Relaxed structures: Mg3InAlN4

One point defect at a time was put into Mg3InAlN4: N vacancy (next to 1 Al, 1 In and 4 Mg); N vacancy (next to 2 Al and 3 Mg). The perfect cell has 36 atoms. Its lattice was held, and the atoms relaxed.

Mg3InAlN4 (Cc), relaxed in r2SCAN (VASP):
{"group": "Cc", "cell": {"a": 11.026, "b": 6.919, "c": 5.839, "beta": 93.3}, "sites": [["Al", "4a", 0.3109, 0.1213, 0.8964], ["In", "4a", 0.186, 0.3772, 0.1266], ["Mg", "4a", 0.1426, 0.1315, 0.5499], ["Mg", "4a", 0.4215, 0.3891, 0.4591], ["Mg", "4a", 0.4893, 0.0913, 0.2175], ["N", "4a", 0.0947, 0.3988, 0.4316], ["N", "4a", 0.1287, 0.1366, 0.9009], ["N", "4a", 0.3488, 0.1054, 0.5815], ["N", "4a", 0.3774, 0.3356, 0.0865]]}

Mg3InAlN4 (Cc), relaxed in PBEsol (VASP):
{"group": "Cc", "cell": {"a": 10.981, "b": 6.951, "c": 5.833, "beta": 93.25}, "sites": [["Al", "4a", 0.1885, 0.3777, 0.6049], ["In", "4a", 0.3137, 0.1224, 0.3736], ["Mg", "4a", 0.0103, 0.4071, 0.2789], ["Mg", "4a", 0.0793, 0.1118, 0.038], ["Mg", "4a", 0.3585, 0.3693, 0.9523], ["N", "4a", 0.1217, 0.1642, 0.4142], ["N", "4a", 0.1507, 0.3947, 0.921], ["N", "4a", 0.3721, 0.3615, 0.5989], ["N", "4a", 0.4051, 0.1012, 0.0681]]}

A neutral N vacancy (next to 1 Al, 1 In and 4 Mg) in Mg3InAlN4 (Cc), 36-atom cell, relaxed in r2SCAN (VASP):
35
Lattice="0 -6.919 0 -5.3244 3.4595 -5.6948 5.6983 -3.4595 -5.9765" pbc="T T T"
Mg 0.431 -2.869 -10.418
N 1.666 -0.944 -9.549
Al -1.683 -4.298 -9.316
N 1.703 -4.163 -9.218
Mg -0.587 -0.775 -9.151
Mg 1.839 -6.109 -8.586
N -0.934 -5.818 -8.325
N -1.214 -2.747 -8.244
In 2.094 -2.348 -7.999
In -3.005 0.73 -7.881
Mg 0.335 -4.343 -7.617
N 1.569 -5.965 -6.496
Al 3.586 -6.004 -6.511
Al -1.007 -2.592 -6.33
Mg 4.524 -9.577 -6.221
N 0.945 -2.704 -6.2
N -4.199 0.624 -6.16
Mg -0.704 -6.147 -5.967
Mg -3.606 -4.416 -5.588
Mg 1.745 -7.778 -5.523
N 4.045 -7.583 -5.485
N 4.158 -4.531 -5.473
N -1.474 -4.211 -5.353
In -3.494 -1.371 -5.397
N -1.242 -1.095 -5.199
In 1.988 -4.288 -5.131
Mg 0.111 -2.395 -3.944
N 1.737 -7.926 -3.483
Al -1.94 -4.308 -3.54
N 1.144 -4.205 -3.213
Mg -1.793 -0.672 -3.185
Mg 1.797 -6.06 -2.609
N -1.634 -2.715 -2.426
N -1.422 -5.713 -2.328
Mg -0.178 -4.026 -1.616

A neutral N vacancy (next to 1 Al, 1 In and 4 Mg) in Mg3InAlN4 (Cc), 36-atom cell, relaxed in PBEsol (VASP) (doubtful: a reported test of magnetic order or of stability may not show what is said of it):
35
Lattice="0 -6.9512 0 -5.3052 3.4756 -5.6922 5.6723 -3.4756 -5.9686" pbc="T T T"
Mg 0.427 -2.871 -10.401
N 1.652 -0.96 -9.545
Al -1.676 -4.323 -9.314
N 1.695 -4.176 -9.205
Mg -0.604 -0.789 -9.13
Mg 1.804 -6.141 -8.594
N -0.922 -5.847 -8.325
N -1.217 -2.757 -8.246
In 2.089 -2.356 -7.994
In -2.993 0.725 -7.885
Mg 0.332 -4.359 -7.591
N 1.549 -5.985 -6.486
Al 3.563 -6.031 -6.511
Al -1.011 -2.593 -6.334
Mg 4.509 -9.624 -6.194
N 0.954 -2.718 -6.203
N -4.172 0.624 -6.157
Mg -0.711 -6.171 -5.954
Mg -3.604 -4.424 -5.608
Mg 1.714 -7.811 -5.518
N 4.03 -7.619 -5.491
N 4.147 -4.559 -5.467
N -1.461 -4.223 -5.365
In -3.467 -1.361 -5.381
N -1.221 -1.096 -5.19
In 1.981 -4.308 -5.126
Mg 0.103 -2.422 -3.934
Al -1.929 -4.329 -3.545
N 1.717 -1.022 -3.469
N 1.13 -4.228 -3.213
Mg -1.769 -0.675 -3.163
Mg 1.768 -6.094 -2.608
N -1.63 -2.729 -2.433
N -1.407 -5.738 -2.322
Mg -0.183 -4.049 -1.595

A neutral N vacancy (next to 2 Al and 3 Mg) in Mg3InAlN4 (Cc), 36-atom cell, relaxed in r2SCAN (VASP):
35
Lattice="0 -6.919 0 -5.3244 3.4595 -5.6948 5.6983 -3.4595 -5.9765" pbc="T T T"
Mg 0.208 -2.83 -10.446
N 1.803 -7.863 -9.366
Al -1.745 -4.313 -9.313
N 1.251 -4.147 -9.172
Mg -0.745 -0.843 -8.962
Mg 1.488 -6.052 -8.496
N -1.025 -5.796 -8.233
N -1.43 -2.735 -8.205
In 2.339 -2.661 -8.081
In -3.196 0.865 -7.92
Mg 0.083 -4.005 -7.437
Al 3.606 -6.087 -6.557
N 1.612 -5.996 -6.45
Al -1.9 -2.597 -6.354
N 1.261 -2.751 -6.263
N -3.888 -2.48 -6.301
Mg 4.794 -9.649 -6.172
Mg -0.658 -6.165 -6.096
N -4.251 0.699 -6.109
Mg 1.784 -7.843 -5.593
N 4.016 -7.664 -5.474
N 4.32 -4.627 -5.405
Mg -3.767 -4.355 -5.445
N -1.473 -4.181 -5.34
N -1.153 -1.134 -5.273
In 2.193 -4.325 -5.164
In -3.277 -0.839 -4.939
Mg 0.051 -2.828 -4.58
Al -1.948 -4.335 -3.489
N 1.565 -0.921 -3.536
N 1.145 -4.152 -3.331
Mg -0.594 -0.573 -3.264
Mg 1.74 -5.987 -2.664
N -1.24 -5.75 -2.367
Mg 0.019 -4.19 -1.566

A neutral N vacancy (next to 2 Al and 3 Mg) in Mg3InAlN4 (Cc), 36-atom cell, relaxed in PBEsol (VASP):
35
Lattice="0 -6.9512 0 -5.3052 3.4756 -5.6922 5.6723 -3.4756 -5.9686" pbc="T T T"
Mg 0.207 -2.828 -10.414
N 1.781 -0.96 -9.359
Al -1.733 -4.341 -9.314
N 1.244 -4.168 -9.162
Mg -0.75 -0.847 -8.938
Mg 1.478 -6.082 -8.502
N -1.018 -5.825 -8.228
N -1.423 -2.753 -8.212
In 2.325 -2.673 -8.077
In -3.184 0.865 -7.919
Mg 0.083 -4.04 -7.407
Al 3.603 -6.1 -6.568
N 1.598 -6.007 -6.446
Al -1.892 -2.601 -6.358
N 1.265 -2.763 -6.256
N -3.886 -2.478 -6.298
Mg 4.756 -9.686 -6.145
Mg -0.668 -6.191 -6.068
N -4.234 0.704 -6.106
Mg 1.772 -7.869 -5.604
N 4.006 -7.692 -5.485
Mg -3.769 -4.368 -5.457
N 4.311 -4.644 -5.4
N -1.462 -4.198 -5.35
N -1.147 -1.141 -5.267
In 2.186 -4.346 -5.157
In -3.266 -0.841 -4.94
Mg 0.061 -2.824 -4.567
Al -1.933 -4.366 -3.498
N 1.548 -0.944 -3.535
N 1.133 -4.171 -3.328
Mg -0.621 -0.603 -3.226
Mg 1.715 -6.024 -2.679
N -1.23 -5.777 -2.365
Mg 0.025 -4.222 -1.539
